Crystal record: MgAl2P2I2 (R-3m)

The starting structure is that of MgAl2Se4 (R-3m), with Se replaced by equal parts of P and I in one ordered arrangement.

We optimised the atoms and lattice with plane-wave PBE+D3(BJ) in our DFT code, keeping the symmetry. We then ran G0W0@PBE (VASP) on the result. For comparison we relaxed it with the machine-learned potential PET-OMat-S+D3(BJ).

Computing times, on virtual CPUs of a shared Intel Xeon (Granite Rapids) server
Method | k-points | One run
PBE+D3(BJ) (our DFT code) | 7×7×7 | 42 s on 1 CPU
r2SCAN+D3(BJ) (VASP) | 7×7×7 | not given
PBE0 (VASP) | 4×4×4 | not given
G0W0@PBE (VASP) | 3×3×3 | not given
PET-OMat-S+D3(BJ) | n/a | under 1 s on 1 CPU
One run is the wall time to compute the 7-atom cell from scratch, at fixed geometry with those k-points, plus any analysis of its bands, orbitals and charges, which differs between methods.

The G0W0@PBE k-mesh misses a band edge, which was reached by a step of 0.55 eV along the PBE+D3(BJ) bands. Spin-orbit coupling is left out of the properties listed below, though the crystal holds I. The formation energy's elemental references include the I2 molecule and orthorhombic P.

data_MgAl2P2I2
_symmetry_space_group_name_H-M 'R-3m'
_symmetry_Int_Tables_number 166
_cell_length_a 3.964
_cell_length_b 3.964
_cell_length_c 39.543
_cell_angle_alpha 90
_cell_angle_beta 90
_cell_angle_gamma 120
loop_
_atom_site_label
_atom_site_fract_x
_atom_site_fract_y
_atom_site_fract_z
Mg1 0 0 0
Al1 0 0 0.1904
P1 0 0 0.1271
I1 0 0 0.2896

Property | PBE+D3(BJ) | G0W0@PBE | PET-OMat-S+D3(BJ)
Band gap (eV) | 1.24 | 2.23 | n/a
Formation energy (eV/atom) | −0.787 | n/a | −0.788
Volume per atom (Å³) | 25.62 | n/a | 25.73
Bulk modulus (GPa) | 29 | n/a | 28
Harmonic-mean electron mass (m_e) | 0.377 | n/a | n/a

In PBE+D3(BJ) the gap is indirect; the valence edge is mainly P p; the conduction edge is mainly Al p and Al s.

At 0 K, PBE+D3(BJ) finds a vibration that is very soft or unstable, though PBE+D3(BJ) in the program VASP finds no imaginary vibration at the zone centre.